Relaxed structures: Ni4FePt3

In Ni4FePt3, every Ni atom was replaced by Co or Pd. Each began in the structure of Ni4FePt3, and the atoms and the lattice relaxed within its symmetry.

Pd4FePt3 (I4/mmm), held on the lattice of Ni4FePt3, spin-polarized, relaxed in PBEsol:
{"group": "I4/mmm", "cell": {"a": 5.281, "c": 7.146}, "sites": [["Fe", "2b", 0, 0, 0.5], ["Pd", "8f", 0.25, 0.25, 0.25], ["Pt", "2a", 0, 0, 0], ["Pt", "4c", 0, 0.5, 0]]}
